Relaxed structures: Zn4SSe3

In Zn4SSe3, one Se atom in 12 (site 2 of 2) was replaced by As or Te. All runs used one cell of 32 atoms, in which the atoms and the lattice relaxed.

Zn4SSe3 (P-4m2), relaxed in BLYP+U (our DFT code):
{"group": "P-4m2", "cell": {"a": 4.088, "c": 11.551}, "sites": [["S", "1a", 0, 0, 0], ["Se", "1d", 0, 0, 0.5], ["Se", "2f", 0.5, 0.5, 0.2437], ["Zn", "2g", 0, 0.5, 0.3717], ["Zn", "2g", 0, 0.5, 0.8841]]}

Zn4SSe3 (P-4m2), relaxed in r2SCAN+D3(BJ)-ATM (our DFT code):
{"group": "P-4m2", "cell": {"a": 3.944, "c": 11.135}, "sites": [["S", "1a", 0, 0, 0], ["Se", "1d", 0, 0, 0.5], ["Se", "2f", 0.5, 0.5, 0.2434], ["Zn", "2g", 0, 0.5, 0.3716], ["Zn", "2g", 0, 0.5, 0.8849]]}

Zn4SSe3 (P-4m2), relaxed in HSE06 (our DFT code):
{"group": "P-4m2", "cell": {"a": 3.983, "c": 11.258}, "sites": [["S", "1a", 0, 0, 0], ["Se", "1d", 0, 0, 0.5], ["Se", "2f", 0.5, 0.5, 0.2436], ["Zn", "2g", 0, 0.5, 0.3717], ["Zn", "2g", 0, 0.5, 0.8845]]}

Zn4SSe3 (P-4m2), relaxed in LDA (CP2K):
{"group": "P-4m2", "cell": {"a": 3.905, "c": 11.022}, "sites": [["S", "1a", 0, 0, 0], ["Se", "1d", 0, 0, 0.5], ["Se", "2f", 0.5, 0.5, 0.2432], ["Zn", "2g", 0, 0.5, 0.3714], ["Zn", "2g", 0, 0.5, 0.8853]]}

As substituting for Se (site 2 of 2) in Zn4SSe3 (P-4m2), 1 in 12, spin-polarized, relaxed in r2SCAN (our DFT code):
{"group": "I-4m2", "cell": {"a": 7.865, "c": 22.63}, "sites": [["As", "2a", 0, 0, 0], ["S", "2c", 0, 0.5, 0.25], ["S", "2d", 0, 0.5, 0.75], ["S", "4e", 0, 0, 0.2488], ["Se", "2b", 0, 0, 0.5], ["Se", "4f", 0, 0.5, 0.5008], ["Se", "16j", 0.2485, 0.249, 0.6286], ["Zn", "8i", 0, 0.243, 0.9353], ["Zn", "8i", 0, 0.2487, 0.6932], ["Zn", "8i", 0, 0.2508, 0.4361], ["Zn", "8i", 0, 0.2513, 0.1919]]}

As substituting for Se (site 2 of 2) in Zn4SSe3 (P-4m2), 1 in 12, spin-polarized, relaxed in PBEsol (VASP):
{"group": "I-4m2", "cell": {"a": 7.825, "c": 22.522}, "sites": [["As", "2a", 0, 0, 0], ["S", "2c", 0, 0.5, 0.25], ["S", "2d", 0, 0.5, 0.75], ["S", "4e", 0, 0, 0.2486], ["Se", "2b", 0, 0, 0.5], ["Se", "4f", 0, 0.5, 0.5009], ["Se", "16j", 0.2483, 0.2489, 0.6286], ["Zn", "8i", 0, 0.2432, 0.9352], ["Zn", "8i", 0, 0.2484, 0.6935], ["Zn", "8i", 0, 0.2509, 0.4362], ["Zn", "8i", 0, 0.2515, 0.1919]]}

As substituting for Se (site 2 of 2) in Zn4SSe3 (P-4m2), 1 in 12, spin-polarized, relaxed in BLYP+U (our DFT code):
{"group": "I-4m2", "cell": {"a": 8.133, "c": 23.366}, "sites": [["As", "2a", 0, 0, 0], ["S", "2c", 0, 0.5, 0.25], ["S", "2d", 0, 0.5, 0.75], ["S", "4e", 0, 0, 0.249], ["Se", "2b", 0, 0, 0.5], ["Se", "4f", 0, 0.5, 0.5003], ["Se", "16j", 0.2488, 0.249, 0.6286], ["Zn", "8i", 0, 0.243, 0.9351], ["Zn", "8i", 0, 0.2489, 0.6929], ["Zn", "8i", 0, 0.2503, 0.436], ["Zn", "8i", 0, 0.2512, 0.1918]]}

As substituting for Se (site 2 of 2) in Zn4SSe3 (P-4m2), 1 in 12, spin-polarized, relaxed in r2SCAN+D3(BJ)-ATM (our DFT code):
{"group": "I-4m2", "cell": {"a": 7.833, "c": 22.546}, "sites": [["As", "2a", 0, 0, 0], ["S", "2c", 0, 0.5, 0.25], ["S", "2d", 0, 0.5, 0.75], ["S", "4e", 0, 0, 0.2488], ["Se", "2b", 0, 0, 0.5], ["Se", "4f", 0, 0.5, 0.5009], ["Se", "16j", 0.2485, 0.2489, 0.6286], ["Zn", "8i", 0, 0.243, 0.9353], ["Zn", "8i", 0, 0.2486, 0.6933], ["Zn", "8i", 0, 0.2508, 0.4362], ["Zn", "8i", 0, 0.2513, 0.1919]]}

As substituting for Se (site 2 of 2) in Zn4SSe3 (P-4m2), 1 in 12, spin-polarized, relaxed in LDA (CP2K):
{"group": "I-4m2", "cell": {"a": 7.757, "c": 22.315}, "sites": [["As", "2a", 0, 0, 0], ["S", "2c", 0, 0.5, 0.25], ["S", "2d", 0, 0.5, 0.75], ["S", "4e", 0, 0, 0.2487], ["Se", "2b", 0, 0, 0.5], ["Se", "4f", 0, 0.5, 0.5009], ["Se", "16j", 0.2484, 0.2489, 0.6286], ["Zn", "8i", 0, 0.2436, 0.9352], ["Zn", "8i", 0, 0.2485, 0.6935], ["Zn", "8i", 0, 0.2509, 0.4361], ["Zn", "8i", 0, 0.2514, 0.192]]}

Te substituting for Se (site 2 of 2) in Zn4SSe3 (P-4m2), 1 in 12, relaxed in r2SCAN (our DFT code):
{"group": "I-4m2", "cell": {"a": 7.963, "c": 22.448}, "sites": [["S", "2c", 0, 0.5, 0.25], ["S", "2d", 0, 0.5, 0.75], ["S", "4e", 0, 0, 0.2478], ["Se", "2b", 0, 0, 0.5], ["Se", "4f", 0, 0.5, 0], ["Se", "16j", 0.2469, 0.2472, 0.3704], ["Te", "2a", 0, 0, 0], ["Zn", "8i", 0, 0.2471, 0.6943], ["Zn", "8i", 0, 0.2493, 0.436], ["Zn", "8i", 0, 0.2515, 0.1919], ["Zn", "8i", 0, 0.2613, 0.9318]]}

Te substituting for Se (site 2 of 2) in Zn4SSe3 (P-4m2), 1 in 12, relaxed in PBEsol (VASP):
{"group": "I-4m2", "cell": {"a": 7.922, "c": 22.33}, "sites": [["S", "2c", 0, 0.5, 0.25], ["S", "2d", 0, 0.5, 0.75], ["S", "4e", 0, 0, 0.2478], ["Se", "2b", 0, 0, 0.5], ["Se", "4f", 0, 0.5, 0.0001], ["Se", "16j", 0.2468, 0.2472, 0.3704], ["Te", "2a", 0, 0, 0], ["Zn", "8i", 0, 0.2471, 0.6944], ["Zn", "8i", 0, 0.2493, 0.436], ["Zn", "8i", 0, 0.2516, 0.192], ["Zn", "8i", 0, 0.2612, 0.9318]]}

Te substituting for Se (site 2 of 2) in Zn4SSe3 (P-4m2), 1 in 12, relaxed in BLYP+U (our DFT code):
{"group": "I-4m2", "cell": {"a": 8.222, "c": 23.208}, "sites": [["S", "2c", 0, 0.5, 0.25], ["S", "2d", 0, 0.5, 0.75], ["S", "4e", 0, 0, 0.2483], ["Se", "2b", 0, 0, 0.5], ["Se", "4f", 0, 0.5, 0.5001], ["Se", "16j", 0.2474, 0.2476, 0.3706], ["Te", "2a", 0, 0, 0], ["Zn", "8i", 0, 0.2475, 0.6936], ["Zn", "8i", 0, 0.2493, 0.4359], ["Zn", "8i", 0, 0.2512, 0.1917], ["Zn", "8i", 0, 0.2603, 0.9323]]}

Te substituting for Se (site 2 of 2) in Zn4SSe3 (P-4m2), 1 in 12, relaxed in r2SCAN+D3(BJ)-ATM (our DFT code):
{"group": "I-4m2", "cell": {"a": 7.932, "c": 22.355}, "sites": [["S", "2c", 0, 0.5, 0.25], ["S", "2d", 0, 0.5, 0.75], ["S", "4e", 0, 0, 0.2477], ["Se", "2b", 0, 0, 0.5], ["Se", "4f", 0, 0.5, 0], ["Se", "16j", 0.2468, 0.2472, 0.3704], ["Te", "2a", 0, 0, 0], ["Zn", "8i", 0, 0.247, 0.6944], ["Zn", "8i", 0, 0.2494, 0.436], ["Zn", "8i", 0, 0.2516, 0.1919], ["Zn", "8i", 0, 0.2613, 0.9318]]}

Te substituting for Se (site 2 of 2) in Zn4SSe3 (P-4m2), 1 in 12, relaxed in HSE06 (our DFT code):
{"group": "I-4m2", "cell": {"a": 8.009, "c": 22.608}, "sites": [["S", "2c", 0, 0.5, 0.25], ["S", "2d", 0, 0.5, 0.75], ["S", "4e", 0, 0, 0.248], ["Se", "2b", 0, 0, 0.5], ["Se", "4f", 0, 0.5, 0], ["Se", "16j", 0.2469, 0.2474, 0.3705], ["Te", "2a", 0, 0, 0], ["Zn", "8i", 0, 0.2472, 0.694], ["Zn", "8i", 0, 0.2493, 0.436], ["Zn", "8i", 0, 0.2514, 0.1918], ["Zn", "8i", 0, 0.2612, 0.9319]]}

Te substituting for Se (site 2 of 2) in Zn4SSe3 (P-4m2), 1 in 12, relaxed in LDA (CP2K):
{"group": "I-4m2", "cell": {"a": 7.852, "c": 22.129}, "sites": [["S", "2c", 0, 0.5, 0.25], ["S", "2d", 0, 0.5, 0.75], ["S", "4e", 0, 0, 0.2477], ["Se", "2b", 0, 0, 0.5], ["Se", "4f", 0, 0.5, 0.0001], ["Se", "16j", 0.2467, 0.2472, 0.3703], ["Te", "2a", 0, 0, 0], ["Zn", "8i", 0, 0.2471, 0.6945], ["Zn", "8i", 0, 0.2493, 0.4359], ["Zn", "8i", 0, 0.2516, 0.192], ["Zn", "8i", 0, 0.2616, 0.9317]]}
